Relaxed structures: MgMnVP2O8F2

One point defect at a time was put into MgMnVP2O8F2: F vacancy; V interstitial. The perfect cell has 30 atoms. Its lattice was held, and the atoms relaxed.

A neutral F vacancy in MgMnVP2O8F2 (P-1), 30-atom cell, spin-polarized, relaxed in r2SCAN:
29
Lattice="-2.7984 2.5337 6.3274 2.3225 -2.8599 6.4127 5.1198 5.3844 -0.0362" pbc="T T T"
Mg 0 0.079 0.217
O 3.744 4.109 0.495
P 2.57 3.961 1.514
O 2.687 2.635 2.231
O 4.838 2.737 3.848
O -0.427 2.725 3.897
O 4.763 5.293 4.03
F 2.488 1.324 4.745
P 4.851 3.959 4.761
O 1.096 -1.48 5.572
O 1.024 3.865 5.57
O 3.718 3.859 5.8
Mn 2.322 -0.14 6.288
Mg 2.327 2.517 6.292
Mn 2.301 5.139 6.595
O 0.989 1.113 6.901
O -1.493 1.224 7.041
O 3.57 1.129 7.125
P -0.205 1.094 7.901
F 2.195 -1.519 8.042
F 2.178 3.611 7.952
O -0.24 -0.237 8.642
O -0.131 2.312 8.801
O 4.915 2.333 8.84
V 0.941 3.778 9.516
V 6.036 3.785 9.452
O 2.018 2.425 10.442
P 2.046 1.102 11.18
O 0.847 1.063 12.197

A neutral F vacancy in MgMnVP2O8F2 (P-1), 30-atom cell, spin-polarized, relaxed in PBEsol:
29
Lattice="-2.8208 2.5411 6.3254 2.3265 -2.8504 6.3971 5.1454 5.3814 -0.0355" pbc="T T T"
Mg 0.003 0.076 0.227
O 3.788 4.069 0.508
P 2.589 3.973 1.523
O 2.674 2.652 2.273
O -0.38 2.676 3.91
O 4.79 2.676 3.883
O 4.801 5.256 3.988
F 2.505 1.342 4.713
P 4.861 3.939 4.762
O 1.053 3.91 5.532
O 6.223 3.85 5.521
O 3.706 3.893 5.804
Mn 2.332 -0.133 6.242
Mg 2.322 2.525 6.301
Mn 2.307 5.159 6.525
O 0.966 1.149 6.885
O -1.536 1.193 7.07
O 3.597 1.174 7.119
P -0.209 1.116 7.899
F 2.128 3.681 7.95
F 2.21 -1.496 8.036
O -0.207 -0.194 8.691
O -0.166 2.382 8.763
O 4.972 2.385 8.813
V 0.949 -1.582 9.467
V 0.903 3.796 9.502
O 1.964 2.41 10.384
P 2.04 1.096 11.156
O 0.861 1.029 12.184

A neutral F vacancy in MgMnVP2O8F2 (P-1), 30-atom cell, spin-polarized, relaxed in r2SCAN+rVV10:
29
Lattice="-2.7891 2.5465 6.2882 2.3313 -2.8614 6.3751 5.0691 5.3512 -0.0267" pbc="T T T"
Mg 0.004 0.079 0.216
O 3.702 4.08 0.506
P 2.531 3.923 1.523
O 2.63 2.578 2.207
O -0.443 2.77 3.832
O 4.801 2.755 3.782
O 4.751 5.305 4.028
F 2.463 1.317 4.717
P 4.823 3.952 4.726
O 1.118 -1.486 5.527
O 1.018 3.851 5.533
O 3.696 3.842 5.768
Mn 2.318 -0.148 6.251
Mg 2.31 2.504 6.258
Mn 2.272 5.124 6.556
O 0.984 1.096 6.866
O -1.486 1.24 6.999
O 3.544 1.118 7.093
P -0.208 1.075 7.867
F 2.166 3.593 7.907
F 2.2 -1.519 7.998
O 4.804 5.08 8.552
O -0.123 2.271 8.794
O 4.89 2.272 8.838
V 5.988 3.755 9.414
V 0.929 3.774 9.461
O 2.042 2.465 10.404
P 2.052 1.122 11.106
O 0.859 1.078 12.129

A neutral V interstitial in MgMnVP2O8F2 (P-1), 30-atom cell, spin-polarized, relaxed in r2SCAN:
{"group": "P-1", "cell": {"a": 7.368, "b": 7.396, "c": 7.43, "alpha": 86.1, "beta": 89.04, "gamma": 60.5}, "sites": [["F", "2i", 0.0121, 0.2408, 0.3671], ["F", "2i", 0.4969, 0.747, 0.8484], ["Mg", "2i", 0.2507, 0.2427, 0.2572], ["Mn", "1d", 0.5, 0, 0], ["Mn", "1g", 0, 0.5, 0.5], ["O", "2i", 0.0672, 0.0662, 0.7652], ["O", "2i", 0.0746, 0.5524, 0.2386], ["O", "2i", 0.1832, 0.2143, 0.0032], ["O", "2i", 0.1849, 0.7192, 0.9948], ["O", "2i", 0.3182, 0.2946, 0.5033], ["O", "2i", 0.3197, 0.7549, 0.4828], ["O", "2i", 0.4149, 0.4472, 0.7523], ["O", "2i", 0.4321, 0.9358, 0.2531], ["P", "2i", 0.0011, 0.2489, 0.8823], ["P", "2i", 0.4956, 0.2642, 0.6264], ["V", "1e", 0.5, 0.5, 0], ["V", "2i", 0.2262, 0.7745, 0.7262]]}

A neutral V interstitial in MgMnVP2O8F2 (P-1), 30-atom cell, spin-polarized, relaxed in PBEsol:
{"group": "P-1", "cell": {"a": 7.377, "b": 7.38, "c": 7.446, "alpha": 86.25, "beta": 88.89, "gamma": 60.68}, "sites": [["F", "2i", 0.0055, 0.245, 0.3647], ["F", "2i", 0.4999, 0.7424, 0.8521], ["Mg", "2i", 0.2479, 0.2432, 0.2575], ["Mn", "1d", 0.5, 0, 0], ["Mn", "1g", 0, 0.5, 0.5], ["O", "2i", 0.0668, 0.0627, 0.7645], ["O", "2i", 0.0703, 0.5537, 0.2404], ["O", "2i", 0.1833, 0.2103, 0.0042], ["O", "2i", 0.19, 0.7131, 0.9977], ["O", "2i", 0.3137, 0.2981, 0.5047], ["O", "2i", 0.3204, 0.7594, 0.4855], ["O", "2i", 0.4196, 0.4454, 0.7555], ["O", "2i", 0.437, 0.9374, 0.2526], ["P", "2i", 0.002, 0.2468, 0.8804], ["P", "2i", 0.4957, 0.2627, 0.6257], ["V", "1e", 0.5, 0.5, 0], ["V", "2i", 0.231, 0.7677, 0.7324]]}

A neutral V interstitial in MgMnVP2O8F2 (P-1), 30-atom cell, spin-polarized, relaxed in r2SCAN+rVV10:
{"group": "P-1", "cell": {"a": 7.335, "b": 7.366, "c": 7.371, "alpha": 86.13, "beta": 89.28, "gamma": 60.88}, "sites": [["F", "2i", 0.0131, 0.2389, 0.3687], ["F", "2i", 0.4976, 0.7472, 0.8472], ["Mg", "2i", 0.2502, 0.2417, 0.257], ["Mn", "1d", 0.5, 0, 0], ["Mn", "1g", 0, 0.5, 0.5], ["O", "2i", 0.067, 0.0674, 0.76], ["O", "2i", 0.0779, 0.5507, 0.2392], ["O", "2i", 0.1825, 0.2148, 0.0019], ["O", "2i", 0.1857, 0.7237, 0.9969], ["O", "2i", 0.3183, 0.291, 0.504], ["O", "2i", 0.3213, 0.7481, 0.481], ["O", "2i", 0.4099, 0.4481, 0.7546], ["O", "2i", 0.4284, 0.9358, 0.2516], ["P", "2i", 0.0002, 0.7516, 0.1197], ["P", "2i", 0.4951, 0.2652, 0.6275], ["V", "1e", 0.5, 0.5, 0], ["V", "2i", 0.2262, 0.7749, 0.7257]]}
